Computed properties of Rh3BSn (I4/mcm)

The starting structure is a calculated one from the Alexandria database (agm003039622).

Method
The geometry is from r2SCAN (our DFT code, 500 eV cutoff) under symmetry constraints. Single-point runs followed with the hybrid HSE06 (our DFT code). Values from PBEsol (our DFT code) and the machine-learned potential PET-OMAD-S follow a separate relaxation.

Computing times, on virtual CPUs of a shared AMD EPYC server
Method | k-points | One run
r2SCAN (our DFT code) | 8×8×8 | 60 s on 1 CPU
r2SCAN (VASP) | 8×8×8 | not given
PBEsol (our DFT code) | 8×8×8 | 37 s on 1 CPU
r2SCAN+SOC (our DFT code) | 8×8×8 | 2 min on 2 CPUs
r2SCAN-L (VASP) | 8×8×8 | not given
HSE06 (our DFT code) | 8×8×8 | 80 s on 12 CPUs
PET-OMAD-S | n/a | under 1 s on 1 CPU
One run is the wall time to compute the 10-atom cell from scratch, at fixed geometry with those k-points, plus any analysis of its bands, orbitals and charges, which differs between methods.

HSE06 tends to make a metal's bands too wide and its moments too large, so a GGA is often nearer to measurement. The density of states is a broadened average over interpolated bands, and can be 20% or more from the value at the Fermi level itself.

Structure
The crystal is tetragonal (I4/mcm). Its primitive cell in POSCAR format:
Rh3BSn
1.0
-2.8647 2.8647 4.2407
2.8647 -2.8647 4.2407
2.8647 2.8647 -4.2407
B Rh Sn
2 6 2
Direct
0 0 0
0.5 0.5 0
0.25 0.25 0
0.75 0.75 0
0.693 0.193 0.886
0.307 0.807 0.114
0.193 0.307 0.5
0.807 0.693 0.5
0.75 0.25 0.5
0.25 0.75 0.5

Stability
At 0 K, PBEsol finds no imaginary vibration at the zone centre.

Properties
Property | r2SCAN | HSE06 | PBEsol | PET-OMAD-S
Formation energy (eV/atom) | −0.450 | n/a | −0.447 | −0.461
Volume per atom (Å³) | 13.92 | n/a | 13.72 | 13.68
Bulk modulus (GPa) | n/a | n/a | 225 | 210
Density of states at E_F (states/eV per atom) | 0.36 | 0.25 | 0.38 | n/a
Shear modulus (GPa) | n/a | n/a | 67 | 59
Debye temperature from elasticity (K) | n/a | n/a | 352 | 330
Highest phonon at Γ (cm⁻¹) | n/a | n/a | 659 | 644

It has no band gap in r2SCAN, and the states at the Fermi level are mainly Rh d. It has none in HSE06 either.